Relaxed structures: Ti4CuGaC2

In Ti4CuGaC2, every Ti atom was replaced by Zr, Nb or Hf. Each began in the structure of Ti4CuGaC2, and the atoms and the lattice relaxed within its symmetry.

Ti4CuGaC2 (P-6m2), relaxed in PBEsol:
{"group": "P-6m2", "cell": {"a": 3.015, "c": 13.181}, "sites": [["C", "2i", "2/3", "1/3", 0.2469], ["Cu", "1a", 0, 0, 0], ["Ga", "1d", "1/3", "2/3", 0.5], ["Ti", "2g", 0, 0, 0.3338], ["Ti", "2h", "1/3", "2/3", 0.1576]]}

Zr4CuGaC2 (P-6m2), relaxed in PBEsol:
{"group": "P-6m2", "cell": {"a": 3.29, "c": 13.678}, "sites": [["C", "2i", "2/3", "1/3", 0.2437], ["Cu", "1a", 0, 0, 0], ["Ga", "1d", "1/3", "2/3", 0.5], ["Zr", "2g", 0, 0, 0.3351], ["Zr", "2h", "1/3", "2/3", 0.1482]]}

Zr4CuGaC2 (P-6m2), held on the lattice of Ti4CuGaC2, relaxed in r2SCAN:
{"group": "P-6m2", "cell": {"a": 3.04, "c": 13.25}, "sites": [["C", "2i", "2/3", "1/3", 0.2433], ["Cu", "1a", 0, 0, 0], ["Ga", "1d", "1/3", "2/3", 0.5], ["Zr", "2g", 0, 0, 0.3405], ["Zr", "2h", "1/3", "2/3", 0.1447]]}

Zr4CuGaC2 (P-6m2), held on the lattice of Ti4CuGaC2, relaxed in PBEsol:
{"group": "P-6m2", "cell": {"a": 3.015, "c": 13.18}, "sites": [["C", "2i", "2/3", "1/3", 0.2434], ["Cu", "1a", 0, 0, 0], ["Ga", "1d", "1/3", "2/3", 0.5], ["Zr", "2g", 0, 0, 0.3407], ["Zr", "2h", "1/3", "2/3", 0.1451]]}
